Relaxed structures: In2GaAl3As6

One point defect at a time was put into In2GaAl3As6: Al vacancy (site 2 of 2); In vacancy. The perfect cell has 36 atoms. Its lattice was held, and the atoms relaxed.

In2GaAl3As6 (C2/m), relaxed in r2SCAN:
{"group": "C2/m", "cell": {"a": 14.49, "b": 3.774, "c": 9.151, "beta": 105.41}, "sites": [["Al", "2b", 0, 0.5, 0], ["Al", "4i", 0.1632, 0, 0.3363], ["As", "4i", 0.0302, 0.5, 0.3082], ["As", "4i", 0.1292, 0, 0.0414], ["As", "4i", 0.2053, 0, 0.6291], ["Ga", "2c", 0, 0, 0.5], ["In", "4i", 0.1662, 0.5, 0.8302]]}

In2GaAl3As6 (C2/m), relaxed in r2SCAN+rVV10:
{"group": "C2/m", "cell": {"a": 14.395, "b": 3.766, "c": 9.141, "beta": 105.65}, "sites": [["Al", "2b", 0, 0.5, 0], ["Al", "4i", 0.1635, 0, 0.3361], ["As", "4i", 0.0306, 0.5, 0.3084], ["As", "4i", 0.1296, 0, 0.0412], ["As", "4i", 0.2041, 0, 0.6289], ["Ga", "2c", 0, 0, 0.5], ["In", "4i", 0.1662, 0.5, 0.8306]]}

A neutral Al vacancy (site 2 of 2) in In2GaAl3As6 (C2/m), 36-atom cell, relaxed in r2SCAN:
35
Lattice="-2.3403 0 8.8467 -7.2445 -5.6612 0.0746 7.2445 -5.6612 -0.0746" pbc="T T T"
As 2.09 -7.548 0.208
Al -0.141 -1.887 0.234
As 1.761 -3.84 0.387
As -5.484 -5.595 0.462
In 4.334 -3.683 1.248
In -2.91 -5.752 1.323
In 3.995 -7.548 2.09
As -0.591 -9.552 2.585
As -0.591 -5.544 2.585
As -0.61 -1.887 2.732
Al 1.428 -3.784 2.911
Al -5.816 -5.651 2.986
As -4.162 -7.548 3.32
As 2.865 -5.721 3.726
As -4.38 -3.714 3.8
Ga -0.654 -7.548 4.002
Ga -0.912 -3.795 4.482
Ga -8.156 -5.64 4.556
As 1.627 -7.548 4.898
As 1.348 -3.71 5.688
Al -3.817 -7.548 5.809
As -5.896 -5.725 5.762
As -1.84 -9.207 6.022
As -1.84 -5.89 6.022
Al 3.845 -5.445 5.964
Al -3.4 -3.991 6.039
As -2.084 -1.887 6.087
In 0.684 -5.742 7.313
In -6.56 -3.693 7.388
In 0.246 -1.887 7.387
As -4.025 -7.548 8.398
As 3.269 -5.633 8.372
As -3.976 -3.802 8.446
Al -2.263 -9.362 8.745
Al -2.263 -5.735 8.745

A neutral Al vacancy (site 2 of 2) in In2GaAl3As6 (C2/m), 36-atom cell, relaxed in LDA:
35
Lattice="-2.4141 0 8.7689 -7.1904 -5.5709 0.1487 7.1904 -5.5709 -0.1487" pbc="T T T"
As 2.044 -7.428 0.182
Al -0.052 -1.857 0.162
As 1.76 -3.774 0.307
As -5.43 -5.511 0.456
In 4.266 -3.656 1.279
In -2.925 -5.629 1.428
In 4.024 -7.428 1.935
As -0.572 -9.374 2.578
As -0.572 -5.482 2.578
As -0.573 -1.857 2.691
Al 1.351 -3.715 2.831
Al -5.839 -5.57 2.98
As -4.137 -7.428 3.331
As 2.851 -5.625 3.557
As -4.34 -3.66 3.706
Ga -0.71 -7.428 4.092
Ga -1.034 -3.734 4.457
Ga -8.225 -5.551 4.606
As 1.646 -7.428 4.845
As 1.34 -3.692 5.526
As -5.85 -5.592 5.675
Al -3.898 -7.428 5.826
Al 3.642 -5.33 5.861
As -1.893 -9.045 5.983
As -1.893 -5.81 5.983
Al -3.549 -3.955 6.01
As -2.143 -1.857 6.08
In 0.586 -5.625 7.223
In 0.27 -1.857 7.247
In -6.605 -3.66 7.372
As 3.144 -5.546 8.289
As -4.15 -7.428 8.384
As -4.047 -3.739 8.438
Al -2.344 -9.186 8.719
Al -2.344 -5.67 8.719

A neutral Al vacancy (site 2 of 2) in In2GaAl3As6 (C2/m), 36-atom cell, relaxed in r2SCAN+rVV10:
35
Lattice="-2.35 0 8.8337 -7.1966 -5.6483 0.0951 7.1966 -5.6483 -0.0951" pbc="T T T"
As 2.059 -7.531 0.207
Al -0.115 -1.883 0.221
As 1.751 -3.828 0.369
As -5.446 -5.586 0.464
In 4.296 -3.684 1.257
In -2.9 -5.73 1.352
In 3.986 -7.531 2.044
As -0.587 -9.527 2.593
As -0.587 -5.535 2.593
As -0.591 -1.883 2.723
Al 1.407 -3.772 2.896
Al -5.79 -5.642 2.991
As -4.126 -7.531 3.322
As 2.854 -5.709 3.675
As -4.342 -3.704 3.77
Ga -0.68 -7.531 4.029
Ga -0.938 -3.781 4.483
Ga -8.135 -5.633 4.578
As 1.625 -7.531 4.873
As 1.34 -3.715 5.657
Al -3.826 -7.531 5.813
As -5.856 -5.699 5.752
Al 3.768 -5.426 5.937
As -1.847 -9.187 6.014
As -1.847 -5.875 6.014
Al -3.429 -3.988 6.033
As -2.084 -1.883 6.082
In 0.646 -5.726 7.294
In -6.55 -3.688 7.389
In 0.261 -1.883 7.359
As -4.044 -7.531 8.401
As 3.216 -5.625 8.352
As -3.98 -3.789 8.447
Al -2.275 -9.335 8.755
Al -2.275 -5.728 8.755

A neutral In vacancy in In2GaAl3As6 (C2/m), 36-atom cell, relaxed in r2SCAN:
35
Lattice="-2.3403 0 8.8467 -7.2445 -5.6612 0.0746 7.2445 -5.6612 -0.0746" pbc="T T T"
Al 0.018 -9.495 0.035
Al 0.018 -1.827 0.035
As 1.863 -7.639 0.325
As 1.863 -3.683 0.325
As -5.536 -5.661 0.61
In -2.755 -5.661 1.443
In -2.849 -9.378 1.474
In -2.849 -1.944 1.474
As -0.162 -5.661 2.522
Al 1.662 -7.632 2.877
Al 1.662 -3.691 2.877
As -0.594 -9.397 2.996
As -0.594 -1.925 2.996
As -3.985 -7.42 3.25
Al -5.887 -5.661 3.165
As -3.985 -3.903 3.25
As 3.223 -5.661 3.312
Ga -0.674 -7.331 4.445
Ga 5.524 -5.661 4.352
Ga -0.674 -3.992 4.445
As 1.564 -7.605 5.545
As 1.564 -3.717 5.545
As -5.764 -5.661 5.731
Al -3.832 -7.472 5.768
Al -3.832 -3.851 5.768
As -1.864 -5.661 5.903
Al 2.998 -5.661 6.18
As -2.277 -9.517 6.254
As -2.277 -1.805 6.254
In 0.342 -9.371 7.198
In 0.342 -1.952 7.198
As -3.825 -7.436 8.391
Al -1.861 -5.661 8.425
As -3.825 -3.886 8.391
As 3.083 -5.661 8.657

A neutral In vacancy in In2GaAl3As6 (C2/m), 36-atom cell, relaxed in LDA:
35
Lattice="-2.4141 0 8.7689 -7.1904 -5.5709 0.1487 7.1904 -5.5709 -0.1487" pbc="T T T"
Al 0.03 -9.308 0.065
Al 0.03 -1.834 0.065
As 1.813 -7.472 0.303
As 1.813 -3.669 0.303
As -5.359 -5.571 0.543
In 4.32 -7.407 1.355
In 4.32 -3.735 1.355
In -2.697 -5.571 1.49
As -0.214 -5.571 2.594
As -0.515 -9.254 2.82
Al 1.531 -7.499 2.838
Al 1.531 -3.643 2.838
As -0.515 -1.888 2.82
Al -5.85 -5.571 3.095
As -3.944 -7.321 3.232
As -3.944 -3.821 3.232
As 3.24 -5.571 3.278
Ga 5.698 -5.571 4.278
Ga -0.914 -7.374 4.529
Ga -0.914 -3.768 4.529
As 1.468 -7.486 5.428
As 1.468 -3.656 5.428
As -5.87 -5.571 5.649
Al -3.918 -7.329 5.761
Al -3.918 -3.813 5.761
As -1.984 -5.571 5.932
Al 3.009 -5.571 5.932
As -2.232 -9.313 6.147
As -2.232 -1.829 6.147
In 0.369 -9.216 7.212
In 0.369 -1.925 7.212
As -4.003 -7.356 8.362
Al -2.096 -5.571 8.448
As 3.053 -5.571 8.431
As -4.003 -3.786 8.362

A neutral In vacancy in In2GaAl3As6 (C2/m), 36-atom cell, relaxed in r2SCAN+rVV10:
35
Lattice="-2.35 0 8.8337 -7.1966 -5.6483 0.0951 7.1966 -5.6483 -0.0951" pbc="T T T"
Al 0.009 -9.466 0.03
Al 0.009 -1.83 0.03
As 1.828 -7.613 0.317
As 1.828 -3.684 0.317
As -5.482 -5.648 0.602
In 4.35 -7.565 1.393
In 4.35 -3.732 1.393
In -2.726 -5.648 1.454
As -0.171 -5.648 2.539
Al 1.622 -7.619 2.867
Al 1.622 -3.677 2.867
As -0.578 -9.379 2.966
As -0.578 -1.918 2.966
As -3.947 -7.408 3.241
Al -5.854 -5.648 3.16
As -3.947 -3.889 3.241
As 3.207 -5.648 3.301
Ga 5.522 -5.648 4.349
Ga -0.716 -7.336 4.455
Ga -0.716 -3.96 4.455
As 1.533 -7.592 5.526
As 1.533 -3.705 5.526
As -5.747 -5.648 5.715
Al -3.822 -7.452 5.761
Al -3.822 -3.844 5.761
As -1.869 -5.648 5.913
Al 2.981 -5.648 6.125
As -2.249 -9.487 6.239
As -2.249 -1.81 6.239
In 0.37 -9.354 7.222
In 0.37 -1.943 7.222
As -3.876 -7.426 8.385
Al -1.914 -5.648 8.427
As -3.876 -3.871 8.385
As 3.03 -5.648 8.606
